Trigonal Mg3Mn2HgS6 from first principles

Mg3Mn2HgS6 was built from Mg3Cd2HgS6 (P3m1; itself made from CdS by substitution) by replacing Cd by Mn.

Structure relaxed by HSE06 in our DFT code. Also run on that structure: PBEsol+SOC (VASP). Relaxed separately: r2SCAN (our DFT code).

Computing times, on virtual CPUs of a shared AMD EPYC server
Method | k-points | One run
HSE06 (our DFT code) | 4×4×1 | 68 s on 2 CPUs
r2SCAN (our DFT code) | 8×8×2 | 75 s on 2 CPUs
PBEsol+SOC (VASP) | 8×8×2 | not given
r2SCAN+rVV10 (our DFT code) | 8×8×2 | 82 s on 2 CPUs
TASK (VASP) | 8×8×2 | not given
B3PW91 (VASP) | 4×4×1 | not given
One run is the wall time to compute the 12-atom cell from scratch, at fixed geometry with those k-points, plus any analysis of its bands, orbitals and charges, which differs between methods. Semilocal runs correct the energies, forces and stresses of HSE06 (our DFT code) and B3PW91 (VASP) for a coarse k-mesh, and a single run's time leaves them out.

The formation energy's elemental references include antiferromagnetic fcc Mn and the S8 molecule. The HSE06 k-mesh is coarse, which can put its gap about 0.05 eV off. Bulk Mg3Mn2HgS6 was computed with parallel spins. At its relaxed geometry under PBEsol, the lower of two antiparallel starts ends about 150 meV per magnetic atom lower, so the moment, gap and stability given are not the ground state's.

data_Mg3Mn2HgS6
_symmetry_space_group_name_H-M 'P3m1'
_symmetry_Int_Tables_number 156
_cell_length_a 4.061
_cell_length_b 4.061
_cell_length_c 19.529
_cell_angle_alpha 90
_cell_angle_beta 90
_cell_angle_gamma 120
loop_
_atom_site_label
_atom_site_fract_x
_atom_site_fract_y
_atom_site_fract_z
Mg1 0 0 0.999
Mg2 0 0 0.3269
Mg3 0.3333 0.6667 0.8348
S1 0.3333 0.6667 0.2888
S2 0 0 0.1248
S3 0.3333 0.6667 0.633
S4 0 0 0.4531
S5 0.3333 0.6667 0.9604
S6 0 0 0.7964
Mn1 0.3333 0.6667 0.1636
Mn2 0 0 0.6711
Hg1 0.3333 0.6667 0.502

Method | Band gap (eV) | Formation energy (eV/atom) | Spin moment per atom (μB) | Volume per atom (Å³)
HSE06 | 2.05 | −1.218 | 0.83 | 23.24
r2SCAN | 1.15 | −1.234 | 0.83 | 23.07
PBEsol+SOC | 0.52 | n/a | 0.83 | n/a

PBEsol in our DFT code disagrees on the formation energy, giving −0.875 eV/atom.

At 0 K, HSE06 finds no imaginary vibration at the zone centre.